Relaxed structures: Pd2Si

In Pd2Si, one Pd atom in 18 (4-fold site) was replaced by Li, Ni or Cu. All runs used one cell of 27 atoms, in which the atoms and the lattice relaxed.

Pd2Si (P31m), relaxed in r2SCAN:
{"group": "P31m", "cell": {"a": 6.458, "c": 3.517}, "sites": [["Pd", "3c", 0, 0.2643, 0.5003], ["Pd", "3c", 0, 0.6063, 0.0004], ["Si", "1a", 0, 0, 0.0004], ["Si", "2b", "1/3", "2/3", 0.4988]]}

Pd2Si (P31m), relaxed in r2SCAN+rVV10:
{"group": "P31m", "cell": {"a": 6.447, "c": 3.495}, "sites": [["Pd", "3c", 0, 0.2642, 0.5003], ["Pd", "3c", 0, 0.606, 0.0003], ["Si", "1a", 0, 0, 0.0003], ["Si", "2b", "1/3", "2/3", 0.4989]]}

Pd2Si (P31m), relaxed in HSE06:
{"group": "P31m", "cell": {"a": 6.466, "c": 3.478}, "sites": [["Pd", "3c", 0, 0.2645, 0.5004], ["Pd", "3c", 0, 0.6058, 0.0004], ["Si", "1a", 0, 0, 0.0005], ["Si", "2b", "1/3", "2/3", 0.4986]]}

Pd2Si (P31m), relaxed in HSEsol:
{"group": "P31m", "cell": {"a": 6.422, "c": 3.441}, "sites": [["Pd", "3c", 0, 0.2645, 0.5003], ["Pd", "3c", 0, 0.606, 0.0004], ["Si", "1a", 0, 0, 0.0005], ["Si", "2b", "1/3", "2/3", 0.4987]]}

Li substituting for Pd (4-fold site) in Pd2Si (P31m), 1 in 18, relaxed in r2SCAN:
27
Lattice="6.5369 0.0268 3.4292 -3.2487 5.6269 3.4359 -3.2917 -5.6477 3.4292" pbc="T T T"
Pd -0.835 -1.533 1.671
Pd 1.745 -0.043 1.671
Li -0.851 1.475 1.763
Pd -2.493 0.042 3.321
Pd 1.21 2.18 3.321
Pd -1.945 3.37 3.269
Pd 1.31 -2.269 3.417
Si 0.076 -0.131 3.434
Pd -2.191 -3.352 3.575
Pd 3.999 0.221 3.575
Pd -0.839 1.454 5.05
Pd -4.768 0.065 5.13
Si -3.207 1.867 5.058
Si -0.013 3.711 5.058
Pd 2.327 4.162 5.13
Pd 2.382 -4.125 5.202
Si -0.025 -3.786 5.163
Si 3.291 -1.872 5.163
Si -3.236 -1.796 5.205
Pd -0.822 -1.515 5.203
Pd 1.723 -0.045 5.203
Si 3.174 1.905 5.205
Pd -2.55 0.114 6.84
Pd 1.176 2.265 6.84
Si -0.017 0.029 6.893
Pd 1.319 -2.285 7.065
Si 0.017 -0.03 10.257

Li substituting for Pd (4-fold site) in Pd2Si (P31m), 1 in 18, relaxed in PBEsol:
27
Lattice="6.535 0.0185 3.3666 -3.2523 5.6331 3.368 -3.2836 -5.6503 3.3666" pbc="T T T"
Pd -0.837 -1.537 1.656
Pd 1.75 -0.044 1.656
Li -0.861 1.491 1.68
Pd -1.942 3.364 3.209
Pd -2.486 0.077 3.259
Pd 1.176 2.191 3.259
Pd 1.302 -2.256 3.373
Si 0.055 -0.095 3.369
Pd -2.119 -3.397 3.484
Pd 4.001 0.136 3.484
Pd -4.75 0.056 5.03
Pd -0.85 1.473 4.984
Si -3.217 1.877 5.001
Si -0.017 3.724 5.001
Pd 2.327 4.142 5.03
Pd 2.381 -4.125 5.123
Si -0.02 -3.784 5.079
Si 3.287 -1.875 5.079
Si -3.231 -1.801 5.064
Pd -0.835 -1.514 5.099
Pd 1.728 -0.034 5.099
Si 3.175 1.898 5.064
Pd -2.546 0.092 6.727
Pd 1.193 2.251 6.727
Si -0.017 0.03 6.769
Pd 1.31 -2.268 6.901
Si 0.033 -0.057 10.062

Li substituting for Pd (4-fold site) in Pd2Si (P31m), 1 in 18, relaxed in r2SCAN+rVV10:
27
Lattice="6.5267 0.0235 3.4031 -3.2458 5.6218 3.4083 -3.2837 -5.6405 3.4031" pbc="T T T"
Pd -0.835 -1.532 1.664
Pd 1.745 -0.043 1.664
Li -0.854 1.479 1.736
Pd -1.942 3.364 3.246
Pd -2.489 0.051 3.297
Pd 1.2 2.181 3.297
Pd 1.306 -2.262 3.395
Si 0.068 -0.118 3.406
Pd -2.165 -3.361 3.539
Pd 3.993 0.194 3.539
Pd -0.842 1.458 5.02
Si -3.208 1.867 5.031
Si -0.013 3.711 5.031
Si -0.022 -3.778 5.124
Si 3.283 -1.87 5.124
Pd -4.758 0.062 5.09
Pd 2.325 4.152 5.09
Pd 2.379 -4.121 5.164
Si -3.231 -1.797 5.152
Pd -0.824 -1.511 5.16
Pd 1.721 -0.042 5.16
Si 3.171 1.9 5.152
Si -0.017 0.029 6.84
Pd -2.546 0.104 6.791
Pd 1.182 2.257 6.791
Pd 1.316 -2.279 6.998
Si 0.021 -0.036 10.179

Li substituting for Pd (4-fold site) in Pd2Si (P31m), 1 in 18, relaxed in HSE06:
27
Lattice="6.538 0.0212 3.3947 -3.2513 5.6314 3.3958 -3.2873 -5.6515 3.3947" pbc="T T T"
Pd -0.835 -1.528 1.667
Pd 1.74 -0.041 1.667
Li -0.856 1.482 1.709
Pd -1.937 3.356 3.241
Pd -2.493 0.081 3.29
Pd 1.176 2.2 3.29
Pd 1.307 -2.263 3.395
Si 0.064 -0.11 3.405
Pd -2.147 -3.375 3.515
Pd 3.997 0.172 3.515
Pd -0.843 1.459 5.028
Si -3.212 1.871 5.038
Si -0.015 3.718 5.038
Pd 2.388 -4.137 5.149
Si -0.022 -3.789 5.116
Si 3.292 -1.876 5.116
Si -3.232 -1.796 5.117
Pd -0.831 -1.515 5.142
Pd 1.728 -0.038 5.142
Pd -4.763 0.053 5.071
Si 3.171 1.901 5.117
Pd 2.336 4.152 5.071
Si -0.015 0.026 6.82
Pd -2.557 0.092 6.777
Pd 1.199 2.26 6.777
Pd 1.321 -2.289 6.961
Si 0.03 -0.052 10.142

Li substituting for Pd (4-fold site) in Pd2Si (P31m), 1 in 18, relaxed in HSEsol:
27
Lattice="6.5031 0.018 3.3451 -3.2368 5.6063 3.3466 -3.2672 -5.6229 3.3451" pbc="T T T"
Pd -0.832 -1.525 1.647
Pd 1.737 -0.042 1.647
Li -0.859 1.487 1.672
Pd -2.478 0.085 3.241
Pd 1.165 2.188 3.241
Pd -1.931 3.344 3.197
Pd 1.298 -2.248 3.35
Si 0.057 -0.098 3.352
Pd -2.118 -3.372 3.461
Pd 3.98 0.148 3.461
Si -0.02 -3.767 5.043
Si 3.273 -1.866 5.043
Si -3.215 -1.786 5.033
Pd -4.733 0.052 4.998
Pd -0.842 1.459 4.96
Si -3.199 1.865 4.972
Si 3.154 1.891 5.033
Si -0.016 3.703 4.972
Pd 2.321 4.125 4.998
Pd 2.375 -4.114 5.08
Pd -0.832 -1.506 5.063
Pd 1.72 -0.033 5.063
Si -0.014 0.025 6.722
Pd -2.538 0.086 6.683
Pd 1.194 2.242 6.683
Pd 1.309 -2.267 6.849
Si 0.032 -0.056 9.998

Ni substituting for Pd (4-fold site) in Pd2Si (P31m), 1 in 18, relaxed in r2SCAN:
27
Lattice="6.4491 0.0272 3.505 -3.1991 5.541 3.5014 -3.2481 -5.5715 3.505" pbc="T T T"
Pd -0.888 -1.441 1.75
Pd 1.692 0.048 1.75
Ni -0.825 1.428 1.752
Pd -2.102 -3.333 3.497
Pd 1.235 -2.139 3.47
Pd -2.535 0.139 3.504
Si -0.048 0.084 3.482
Pd 3.937 0.154 3.497
Pd 1.147 2.265 3.504
Pd -1.906 3.302 3.525
Si -0.014 -3.711 5.141
Si 3.22 -1.844 5.141
Pd -0.858 -1.486 5.222
Pd 1.716 0 5.222
Si -3.264 -1.964 5.27
Pd -4.735 -0.063 5.297
Si -3.227 1.825 5.331
Si 3.333 1.844 5.27
Si 0.033 3.707 5.331
Pd 2.422 4.069 5.297
Pd -0.837 1.45 5.353
Si 3.173 -5.496 7.036
Pd 1.302 -2.255 7.027
Pd -2.538 -0.124 7.025
Si 0.052 -0.091 7.008
Pd 1.376 2.136 7.025
Pd -0.839 1.453 8.665

Ni substituting for Pd (4-fold site) in Pd2Si (P31m), 1 in 18, relaxed in PBEsol:
27
Lattice="6.4318 0.0203 3.4609 -3.1968 5.537 3.4581 -3.2335 -5.56 3.4609" pbc="T T T"
Pd -0.882 -1.441 1.725
Pd 1.689 0.044 1.725
Ni -0.83 1.438 1.732
Pd 1.234 -2.138 3.426
Si -0.048 0.084 3.436
Pd -2.084 -3.329 3.453
Pd -2.532 0.112 3.458
Pd 3.925 0.141 3.453
Pd 1.17 2.249 3.458
Pd -1.905 3.299 3.483
Pd 2.356 -4.08 5.098
Si -0.013 -3.701 5.087
Si 3.212 -1.839 5.087
Si -3.251 -1.946 5.203
Pd -0.855 -1.48 5.154
Pd -4.723 -0.055 5.233
Pd 1.709 0 5.154
Si 3.311 1.842 5.203
Pd 2.409 4.063 5.233
Pd -0.838 1.452 5.282
Si -3.219 1.827 5.268
Si 0.027 3.701 5.268
Si 3.168 -5.487 6.947
Pd 1.298 -2.249 6.933
Pd -2.531 -0.121 6.936
Si 0.05 -0.087 6.921
Pd 1.37 2.131 6.936

Ni substituting for Pd (4-fold site) in Pd2Si (P31m), 1 in 18, relaxed in r2SCAN+rVV10:
27
Lattice="6.436 0.0246 3.4824 -3.1949 5.5337 3.4791 -3.2393 -5.5614 3.4824" pbc="T T T"
Pd -0.885 -1.437 1.737
Pd 1.687 0.048 1.737
Ni -0.826 1.43 1.742
Pd 1.233 -2.136 3.446
Pd -2.093 -3.326 3.473
Pd -2.533 0.127 3.482
Si -0.049 0.086 3.459
Pd 3.927 0.149 3.473
Pd 1.156 2.257 3.482
Pd -1.903 3.296 3.506
Si -0.014 -3.703 5.109
Si 3.214 -1.839 5.109
Si -3.256 -1.957 5.236
Pd -0.855 -1.481 5.187
Pd 1.711 0 5.187
Si 3.322 1.841 5.236
Pd -4.727 -0.061 5.265
Pd -0.836 1.448 5.319
Si -3.221 1.824 5.3
Si 0.031 3.701 5.3
Pd 2.416 4.063 5.265
Si 3.166 -5.484 6.991
Pd 1.3 -2.252 6.979
Pd -2.534 -0.125 6.98
Si 0.053 -0.091 6.964
Pd 1.375 2.131 6.98
Pd -0.838 1.452 8.607

Ni substituting for Pd (4-fold site) in Pd2Si (P31m), 1 in 18, relaxed in HSE06:
27
Lattice="6.4475 0.024 3.4728 -3.2011 5.5444 3.4693 -3.2446 -5.5717 3.4728" pbc="T T T"
Pd -0.881 -1.446 1.729
Pd 1.693 0.04 1.729
Ni -0.829 1.436 1.741
Pd 1.242 -2.15 3.439
Si -0.044 0.077 3.445
Pd -2.085 -3.333 3.471
Pd -2.537 0.103 3.465
Pd 3.929 0.139 3.471
Pd 1.179 2.249 3.465
Pd -1.908 3.304 3.483
Pd 2.358 -4.084 5.13
Si -0.016 -3.71 5.11
Si 3.22 -1.841 5.11
Si -3.26 -1.958 5.229
Pd -0.854 -1.483 5.179
Pd -4.736 -0.053 5.247
Pd 1.711 -0.002 5.179
Si 3.326 1.844 5.229
Pd 2.414 4.074 5.247
Pd -0.838 1.451 5.284
Si -3.223 1.826 5.266
Si 0.03 3.704 5.266
Si 0.045 -0.079 6.947
Si 3.17 -5.491 6.974
Pd 1.299 -2.25 6.971
Pd -2.539 -0.101 6.958
Pd 1.357 2.148 6.958

Ni substituting for Pd (4-fold site) in Pd2Si (P31m), 1 in 18, relaxed in HSEsol:
27
Lattice="6.4019 0.0217 3.4368 -3.1804 5.5086 3.4335 -3.2198 -5.5334 3.4368" pbc="T T T"
Pd -0.874 -1.437 1.711
Pd 1.681 0.039 1.711
Ni -0.825 1.43 1.723
Pd -2.066 -3.313 3.435
Pd 1.233 -2.135 3.403
Pd -2.52 0.093 3.428
Si -0.045 0.078 3.407
Pd 3.902 0.133 3.435
Pd 1.179 2.229 3.428
Pd -1.896 3.284 3.448
Pd 2.342 -4.057 5.077
Si -0.015 -3.683 5.06
Si 3.197 -1.828 5.06
Pd -0.848 -1.471 5.124
Pd 1.698 -0.001 5.124
Si -3.236 -1.941 5.174
Pd -4.703 -0.051 5.193
Pd -0.833 1.443 5.227
Si -3.201 1.815 5.212
Si 3.3 1.832 5.174
Si 0.028 3.68 5.212
Pd 2.395 4.047 5.193
Si 3.149 -5.454 6.902
Pd 1.29 -2.234 6.896
Pd -2.519 -0.1 6.885
Si 0.044 -0.077 6.875
Pd 1.346 2.132 6.885

Cu substituting for Pd (4-fold site) in Pd2Si (P31m), 1 in 18, relaxed in r2SCAN:
27
Lattice="6.4875 0.0293 3.4789 -3.2189 5.5752 3.4798 -3.2691 -5.6037 3.4789" pbc="T T T"
Pd -0.861 -1.48 1.724
Pd 1.712 0.005 1.724
Cu -0.834 1.444 1.743
Pd -2.507 0.111 3.431
Pd 1.157 2.227 3.431
Pd -1.919 3.324 3.402
Pd -2.129 -3.348 3.529
Pd 1.265 -2.191 3.465
Si 0.01 -0.017 3.484
Pd 3.964 0.17 3.529
Pd 2.37 -4.105 5.194
Si -0.02 -3.745 5.169
Si -3.24 -1.87 5.235
Si 3.254 -1.856 5.169
Pd -0.843 -1.501 5.229
Pd -4.749 -0.006 5.225
Pd 1.721 -0.02 5.229
Pd -0.842 1.458 5.24
Si -3.222 1.845 5.246
Si 3.239 1.871 5.235
Si 0.013 3.713 5.246
Pd 2.38 4.11 5.225
Pd -2.547 -0.018 6.959
Si 0.019 -0.034 6.97
Pd 1.289 2.197 6.959
Pd 1.307 -2.264 7.054
Si 0.006 -0.011 10.421

Cu substituting for Pd (4-fold site) in Pd2Si (P31m), 1 in 18, relaxed in PBEsol:
27
Lattice="6.4926 0.0191 3.4071 -3.2302 5.5949 3.408 -3.2629 -5.6132 3.4071" pbc="T T T"
Pd -0.863 -1.498 1.693
Pd 1.728 -0.002 1.693
Cu -0.853 1.478 1.704
Pd -1.931 3.344 3.339
Pd 1.268 -2.196 3.397
Si 0.006 -0.01 3.403
Pd -2.508 0.094 3.355
Pd 1.172 2.219 3.355
Pd -2.103 -3.375 3.458
Pd 3.974 0.134 3.458
Pd 2.373 -4.11 5.095
Si -0.015 -3.748 5.069
Si -3.239 -1.858 5.118
Si 3.253 -1.862 5.069
Pd -0.847 -1.503 5.116
Pd -4.746 0.002 5.119
Pd 1.726 -0.018 5.116
Pd -0.851 1.474 5.128
Si -3.228 1.855 5.142
Si 3.229 1.876 5.118
Si 0.008 3.724 5.142
Pd 2.371 4.111 5.119
Pd -2.542 -0.019 6.817
Si 0.016 -0.028 6.827
Pd 1.287 2.192 6.817
Pd 1.303 -2.257 6.895
Si 0.006 -0.011 10.214

Cu substituting for Pd (4-fold site) in Pd2Si (P31m), 1 in 18, relaxed in r2SCAN+rVV10:
27
Lattice="6.4787 0.0252 3.4504 -3.218 5.5738 3.4513 -3.2612 -5.5981 3.4504" pbc="T T T"
Pd -0.859 -1.48 1.711
Pd 1.712 0.004 1.711
Cu -0.838 1.451 1.728
Pd 1.264 -2.19 3.438
Pd -2.506 0.104 3.402
Pd 1.163 2.222 3.402
Pd -1.919 3.324 3.378
Pd -2.115 -3.35 3.499
Si 0.007 -0.013 3.453
Pd 3.959 0.157 3.499
Si -0.018 -3.74 5.127
Si 3.248 -1.854 5.127
Pd 2.368 -4.102 5.152
Si -3.235 -1.864 5.189
Pd -0.842 -1.498 5.185
Pd -4.742 -0.004 5.183
Pd 1.718 -0.019 5.185
Pd -0.844 1.461 5.197
Si -3.221 1.847 5.206
Si 3.232 1.87 5.189
Si 0.011 3.712 5.206
Pd 2.374 4.105 5.183
Pd -2.544 -0.021 6.902
Si 0.019 -0.032 6.913
Pd 1.29 2.192 6.902
Pd 1.305 -2.261 6.991
Si 0.006 -0.01 10.338

Cu substituting for Pd (4-fold site) in Pd2Si (P31m), 1 in 18, relaxed in HSE06:
27
Lattice="6.503 0.022 3.4295 -3.233 5.5997 3.4305 -3.2706 -5.6208 3.4295" pbc="T T T"
Pd -0.855 -1.495 1.699
Pd 1.722 -0.007 1.699
Cu -0.844 1.462 1.718
Pd -1.931 3.344 3.345
Pd 1.277 -2.211 3.421
Si 0.019 -0.033 3.436
Pd -2.514 0.086 3.376
Pd 1.183 2.22 3.376
Pd -2.106 -3.365 3.486
Pd 3.968 0.142 3.486
Pd 2.377 -4.118 5.141
Si -0.017 -3.757 5.115
Si 3.263 -1.864 5.115
Pd -4.757 0.009 5.144
Pd -0.848 1.469 5.145
Pd 2.37 4.124 5.144
Si -3.238 -1.85 5.158
Pd -0.842 -1.503 5.162
Pd 1.723 -0.022 5.162
Si -3.228 1.858 5.157
Si 3.221 1.879 5.158
Si 0.005 3.724 5.157
Pd -2.554 0.005 6.858
Si 0.009 -0.015 6.874
Pd 1.273 2.214 6.858
Pd 1.308 -2.265 6.957
Si 0.011 -0.019 10.268

Cu substituting for Pd (4-fold site) in Pd2Si (P31m), 1 in 18, relaxed in HSEsol:
27
Lattice="6.4575 0.0188 3.3915 -3.2129 5.565 3.3925 -3.2451 -5.5829 3.3915" pbc="T T T"
Pd -0.85 -1.486 1.682
Pd 1.712 -0.006 1.682
Cu -0.843 1.46 1.695
Pd -2.495 0.086 3.339
Pd 1.172 2.203 3.339
Pd -1.919 3.325 3.313
Pd -2.083 -3.351 3.445
Pd 1.266 -2.193 3.385
Si 0.014 -0.025 3.396
Pd 3.944 0.129 3.445
Pd 2.361 -4.09 5.083
Si -0.016 -3.731 5.058
Si 3.239 -1.852 5.058
Si -3.216 -1.838 5.096
Pd -0.839 -1.493 5.102
Pd -4.722 0.008 5.088
Pd 1.713 -0.02 5.102
Pd -0.845 1.463 5.093
Si -3.208 1.848 5.106
Si 3.2 1.866 5.096
Si 0.004 3.702 5.106
Pd 2.354 4.094 5.088
Pd -2.534 -0.001 6.784
Si 0.009 -0.016 6.797
Pd 1.267 2.194 6.784
Pd 1.297 -2.247 6.873
Si 0.011 -0.018 10.157
